Relaxed structures: HfTi3Si8

Biaxial strain was applied to HfTi3Si8 in the (001) plane. Positive strain is tensile. Indices refer to the conventional cell of the ordered crystal (C222). The atoms and the rest of the lattice relaxed, so that the only stress is the imposed one.

HfTi3Si8 (C222), relaxed in PBE (VASP):
{"group": "C222", "cell": {"a": 4.871, "b": 8.664, "c": 8.371}, "sites": [["Hf", "2a", 0, 0, 0], ["Si", "4i", 0, 0, 0.3425], ["Si", "4j", 0, 0.5, 0.1681], ["Si", "4k", 0.25, 0.25, 0.5856], ["Si", "4k", 0.25, 0.25, 0.9062], ["Ti", "2c", 0, 0.5, 0.5], ["Ti", "4k", 0.25, 0.25, 0.2509]]}

HfTi3Si8 (C222), -1.2% biaxial strain in the (001) plane, relaxed in PBE (VASP):
{"group": "C222", "cell": {"a": 4.813, "b": 8.56, "c": 8.394}, "sites": [["Hf", "2a", 0, 0, 0], ["Si", "4i", 0, 0, 0.3422], ["Si", "4j", 0, 0.5, 0.169], ["Si", "4k", 0.25, 0.25, 0.5853], ["Si", "4k", 0.25, 0.25, 0.9055], ["Ti", "2c", 0, 0.5, 0.5], ["Ti", "4k", 0.25, 0.25, 0.2511]]}

HfTi3Si8 (C222), -2.4% biaxial strain in the (001) plane, relaxed in PBE (VASP):
{"group": "C222", "cell": {"a": 4.755, "b": 8.456, "c": 8.422}, "sites": [["Hf", "2a", 0, 0, 0], ["Si", "4i", 0, 0, 0.3419], ["Si", "4j", 0, 0.5, 0.1699], ["Si", "4k", 0.25, 0.25, 0.585], ["Si", "4k", 0.25, 0.25, 0.9046], ["Ti", "2c", 0, 0.5, 0.5], ["Ti", "4k", 0.25, 0.25, 0.2514]]}

HfTi3Si8 (C222), -3.6% biaxial strain in the (001) plane, relaxed in PBE (VASP):
{"group": "C222", "cell": {"a": 4.696, "b": 8.352, "c": 8.454}, "sites": [["Hf", "2a", 0, 0, 0], ["Si", "4i", 0, 0, 0.3416], ["Si", "4j", 0, 0.5, 0.1708], ["Si", "4k", 0.25, 0.25, 0.5847], ["Si", "4k", 0.25, 0.25, 0.9034], ["Ti", "2c", 0, 0.5, 0.5], ["Ti", "4k", 0.25, 0.25, 0.2519]]}

HfTi3Si8 (C222), -3.6% biaxial strain in the (001) plane, other dimensions held, relaxed in PBE (VASP):
{"group": "C222", "cell": {"a": 4.696, "b": 8.352, "c": 8.371}, "sites": [["Hf", "2a", 0, 0, 0], ["Si", "4i", 0, 0, 0.3416], ["Si", "4j", 0, 0.5, 0.1706], ["Si", "4k", 0.25, 0.25, 0.5846], ["Si", "4k", 0.25, 0.25, 0.9044], ["Ti", "2c", 0, 0.5, 0.5], ["Ti", "4k", 0.25, 0.25, 0.2516]]}
